Relaxed structures: La2Au3Al4Ge

One point defect at a time was put into La2Au3Al4Ge: Al vacancy (site 2 of 3); Ge interstitial; La interstitial. The perfect cell has 30 atoms. Its lattice was held, and the atoms relaxed.

A neutral Al vacancy (site 2 of 3) in La2Au3Al4Ge (P-4m2), 30-atom cell, relaxed in r2SCAN:
{"group": "C222", "cell": {"a": 6.296, "b": 18.889, "c": 10.43}, "sites": [["Al", "2c", 0, 0.5, 0.5], ["Al", "4h", 0, 0.1699, 0.5], ["Al", "4h", 0, 0.3277, 0.5], ["Al", "4k", 0.25, 0.25, 0.1236], ["Al", "8l", 0.2497, 0.4188, 0.863], ["Au", "2a", 0, 0, 0], ["Au", "4g", 0, 0.3379, 0], ["Au", "4k", 0.25, 0.25, 0.3638], ["Au", "8l", 0.2494, 0.0846, 0.6213], ["Ge", "2b", 0, 0.5, 0], ["Ge", "4g", 0, 0.1618, 0], ["La", "4k", 0.25, 0.25, 0.7595], ["La", "8l", 0.2471, 0.0831, 0.2546]]}

A neutral Al vacancy (site 2 of 3) in La2Au3Al4Ge (P-4m2), 30-atom cell, relaxed in PBEsol:
{"group": "C222", "cell": {"a": 6.254, "b": 18.762, "c": 10.348}, "sites": [["Al", "2c", 0, 0.5, 0.5], ["Al", "4h", 0, 0.1702, 0.5], ["Al", "4h", 0, 0.3288, 0.5], ["Al", "4k", 0.25, 0.25, 0.1231], ["Al", "8l", 0.2495, 0.4191, 0.8606], ["Au", "2a", 0, 0, 0], ["Au", "4g", 0, 0.3384, 0], ["Au", "4k", 0.25, 0.25, 0.3637], ["Au", "8l", 0.245, 0.0834, 0.6191], ["Ge", "2b", 0, 0.5, 0], ["Ge", "4g", 0, 0.1608, 0], ["La", "4k", 0.25, 0.25, 0.7595], ["La", "8l", 0.2477, 0.0833, 0.2545]]}

A neutral Ge interstitial in La2Au3Al4Ge (P-4m2), 30-atom cell, relaxed in r2SCAN:
31
Lattice="4.4522 4.4522 0 -8.9043 4.4522 0 0 0 10.4296" pbc="T T T"
Ge 2.135 2.198 0.027
Au 0.207 4.446 0.139
Al -6.549 4.382 1.323
Al -2.105 4.357 1.323
Al 2.448 4.421 1.383
La 0.068 2.181 2.515
La -4.392 6.573 2.491
La 0.03 6.617 2.557
Au -6.685 4.393 3.791
Au -2.201 4.367 3.833
Au 2.253 4.397 3.873
Al -4.394 8.726 5.039
Al -2.19 2.166 5.144
Al -4.5 4.426 5.067
Al 0.012 4.383 5.113
Al -6.647 6.597 5.095
Al -2.268 6.617 5.117
Au -4.497 2.26 6.422
Ge 0.089 2.013 6.54
Au -4.479 6.612 6.515
Au -0.038 4.275 7.78
La -6.731 4.414 7.785
La -2.733 4.391 7.774
La 2.666 4.461 7.758
Al -0.265 6.587 9.03
Al -4.614 6.581 9.093
Al -0.137 2.188 9.289
Ge -2.467 2.147 10.379
Au -4.352 4.347 10.422
Ge -2.398 6.603 10.414
Au -4.274 8.797 10.393

A neutral Ge interstitial in La2Au3Al4Ge (P-4m2), 30-atom cell, relaxed in PBEsol:
31
Lattice="4.4222 4.4222 0 -8.8445 4.4222 0 0 0 10.3481" pbc="T T T"
Ge 2.129 2.201 0.031
Au 0.205 4.415 0.125
Al -2.084 4.33 1.319
Al -6.5 4.366 1.32
Al 2.437 4.411 1.378
La 0.072 2.172 2.49
La -4.363 6.534 2.482
La 0.032 6.573 2.538
Au -2.188 4.335 3.802
Au -6.64 4.363 3.763
Au 2.235 4.37 3.842
Al -4.465 4.396 5.023
Al -4.37 8.679 5
Al -2.164 2.15 5.115
Al 0.011 4.348 5.064
Al -6.606 6.555 5.057
Al -2.248 6.57 5.074
Au -4.463 2.242 6.368
Ge 0.099 1.984 6.511
Au -4.443 6.568 6.457
Au -0.038 4.246 7.709
La -6.688 4.383 7.725
La -2.714 4.352 7.713
La 2.647 4.42 7.705
Al -0.286 6.551 8.944
Al -4.583 6.524 9.002
Al -0.142 2.157 9.216
Ge -2.467 2.14 10.292
Au -4.323 4.315 10.341
Ge -2.389 6.564 10.347
Au -4.247 8.72 10.316

A neutral La interstitial in La2Au3Al4Ge (P-4m2), 30-atom cell, relaxed in r2SCAN:
31
Lattice="4.4522 4.4522 0 -8.9043 4.4522 0 0 0 10.4296" pbc="T T T"
Al -6.699 4.387 1.357
Al -2.295 4.806 1.496
Ge 1.899 3.668 1.763
La -0.302 1.922 2.474
La 0.127 6.585 2.526
La -4.508 6.619 2.572
Au -6.686 4.302 3.791
Au -2.25 4.373 3.853
Au 2.242 4.321 4.088
Al -2.207 2.194 5.149
Al -0.086 4.307 5.121
Al -4.477 4.366 5.109
Al -2.252 6.579 5.119
Al -6.669 6.424 5.179
Al -4.349 8.754 5.193
Au 0.005 6.582 6.403
Au 0.02 2.082 6.506
Au -4.456 6.538 6.595
La 2.181 4.328 7.36
La -6.586 4.19 7.604
La -2.198 4.396 7.584
Al 0.247 6.532 8.845
Al -0.548 2.035 8.903
Al -3.887 6.528 9.116
La -6.681 6.619 9.637
Au -0.151 4.33 10.231
Au -4.554 4.42 10.342
Au -4.316 8.799 10.253
Ge -2.381 2.997 10.42
Al 2.213 5.124 10.366
Ge -1.75 6.715 10.36

A neutral La interstitial in La2Au3Al4Ge (P-4m2), 30-atom cell, relaxed in PBEsol:
31
Lattice="4.4222 4.4222 0 -8.8445 4.4222 0 0 0 10.3481" pbc="T T T"
Ge -2.381 2.968 0.011
Al -6.653 4.479 1.36
Al -2.253 4.791 1.496
Ge 1.904 3.517 1.715
La -0.334 1.911 2.461
La -4.429 6.592 2.545
La 0.119 6.556 2.515
Au -6.638 4.279 3.772
Au -2.24 4.332 3.837
Au 2.217 4.294 4
Al -2.194 2.159 5.113
Al -4.449 4.348 5.079
Al -0.073 4.273 5.073
Al -6.617 6.405 5.126
Al -2.249 6.531 5.086
Al -4.341 8.691 5.146
Au -0.004 6.532 6.348
Au 0.031 2.066 6.453
Au -4.438 6.499 6.555
La 2.16 4.314 7.31
La -6.544 4.158 7.545
La -2.181 4.353 7.537
Al -0.555 2.02 8.837
Al 0.225 6.47 8.78
Al -3.844 6.477 9.036
La -6.628 6.569 9.458
Au -0.146 4.278 10.184
Au -4.271 8.734 10.173
Au -4.517 4.396 10.27
Al 2.205 5.062 10.303
Ge -1.753 6.724 10.317
